Relaxed structures: KNbO3

In KNbO3, a fraction x of the K atoms was replaced by Na. Every composition used one cell of 10 atoms with 2 of these sites, and the atoms and the lattice relaxed.

KNaNb2O6 (R3m), relaxed in r2SCAN (our DFT code):
{"group": "R3m", "cell": {"a": 5.634, "c": 13.895}, "sites": [["K", "3a", 0, 0, 0.4989], ["Na", "3a", 0, 0, 0.0139], ["Nb", "3a", 0, 0, 0.2546], ["Nb", "3a", 0, 0, 0.7544], ["O", "9b", 0.0004, 0.5002, 0.9905], ["O", "9b", 0.168, 0.336, 0.8222]]}

KNaNb2O6 (R3m), relaxed in r2SCAN+D3(BJ)-ATM (our DFT code):
{"group": "R3m", "cell": {"a": 5.621, "c": 13.856}, "sites": [["K", "3a", 0, 0, 0.5013], ["Na", "3a", 0, 0, 0.9868], ["Nb", "3a", 0, 0, 0.2459], ["Nb", "3a", 0, 0, 0.7457], ["O", "9b", 0.0001, 0.5, 0.0093], ["O", "9b", 0.0031, 0.5015, 0.5109]]}

KNaNb2O6 (R3m), relaxed in mBEEF (VASP):
{"group": "R3m", "cell": {"a": 5.649, "c": 14.024}, "sites": [["K", "3a", 0, 0, 0.5004], ["Na", "3a", 0, 0, 0.9804], ["Nb", "3a", 0, 0, 0.2433], ["Nb", "3a", 0, 0, 0.7426], ["O", "9b", 0.0004, 0.5002, 0.5134], ["O", "9b", 0.1684, 0.3368, 0.3444]]}

NaNbO3 (R3m), relaxed in r2SCAN (our DFT code):
{"group": "R3m", "cell": {"a": 5.586, "c": 6.913}, "sites": [["Na", "3a", 0, 0, 0.974], ["Nb", "3a", 0, 0, 0.4932], ["O", "9b", 0.1689, 0.3379, 0.3576]]}

NaNbO3 (R3m), relaxed in r2SCAN+D3(BJ)-ATM (our DFT code):
{"group": "R3m", "cell": {"a": 5.575, "c": 6.895}, "sites": [["Na", "3a", 0, 0, 0.975], ["Nb", "3a", 0, 0, 0.4935], ["O", "9b", 0.1691, 0.3382, 0.3572]]}
